Relaxed structures: MgY2SiO6

In MgY2SiO6, every Y atom was replaced by Sc, La or Lu. Each began in the structure of MgY2SiO6, and the atoms and the lattice relaxed within its symmetry.

MgY2SiO6 (R-3), relaxed in BEEF-vdW (VASP):
{"group": "R-3", "cell": {"a": 5.366, "c": 12.76}, "sites": [["Mg", "3a", 0, 0, 0], ["O", "18f", 0.0283, 0.4329, 0.2476], ["Si", "3b", 0, 0, 0.5], ["Y", "6c", 0, 0, 0.2562]]}

MgSc2SiO6 (R-3), relaxed in r2SCAN (our DFT code):
{"group": "R-3", "cell": {"a": 5.188, "c": 12.656}, "sites": [["Mg", "3a", 0, 0, 0], ["O", "18f", 0.0355, 0.2938, 0.5839], ["Sc", "6c", 0, 0, 0.2779], ["Si", "3b", 0, 0, 0.5]]}

MgSc2SiO6 (R-3), relaxed in BEEF-vdW (VASP):
{"group": "R-3", "cell": {"a": 5.245, "c": 12.835}, "sites": [["Mg", "3a", 0, 0, 0], ["O", "18f", 0.0336, 0.2931, 0.5839], ["Sc", "6c", 0, 0, 0.2787], ["Si", "3b", 0, 0, 0.5]]}

MgLa2SiO6 (R-3), relaxed in BEEF-vdW (VASP):
{"group": "R-3", "cell": {"a": 5.457, "c": 13.263}, "sites": [["La", "6c", 0, 0, 0.2503], ["Mg", "3a", 0, 0, 0], ["O", "18f", 0.0226, 0.4685, 0.2453], ["Si", "3b", 0, 0, 0.5]]}

MgLu2SiO6 (R-3), relaxed in BEEF-vdW (VASP):
{"group": "R-3", "cell": {"a": 5.353, "c": 12.722}, "sites": [["Lu", "6c", 0, 0, 0.2623], ["Mg", "3a", 0, 0, 0], ["O", "18f", 0.0321, 0.4266, 0.2488], ["Si", "3b", 0, 0, 0.5]]}

MgLa2SiO6 (R-3), held on the lattice of MgY2SiO6, relaxed in r2SCAN (our DFT code):
{"group": "R-3", "cell": {"a": 5.306, "c": 12.615}, "sites": [["La", "6c", 0, 0, 0.2502], ["Mg", "3a", 0, 0, 0], ["O", "18f", 0.0203, 0.483, 0.2463], ["Si", "3b", 0, 0, 0.5]]}

MgLa2SiO6 (R-3), held on the lattice of MgY2SiO6, relaxed in PBEsol (our DFT code):
{"group": "R-3", "cell": {"a": 5.305, "c": 12.565}, "sites": [["La", "6c", 0, 0, 0.2502], ["Mg", "3a", 0, 0, 0], ["O", "18f", 0.0204, 0.4753, 0.2466], ["Si", "3b", 0, 0, 0.5]]}

MgLa2SiO6 (R-3), held on the lattice of MgY2SiO6, relaxed in BEEF-vdW (VASP):
{"group": "R-3", "cell": {"a": 5.367, "c": 12.761}, "sites": [["La", "6c", 0, 0, 0.2503], ["Mg", "3a", 0, 0, 0], ["O", "18f", 0.021, 0.4759, 0.2462], ["Si", "3b", 0, 0, 0.5]]}
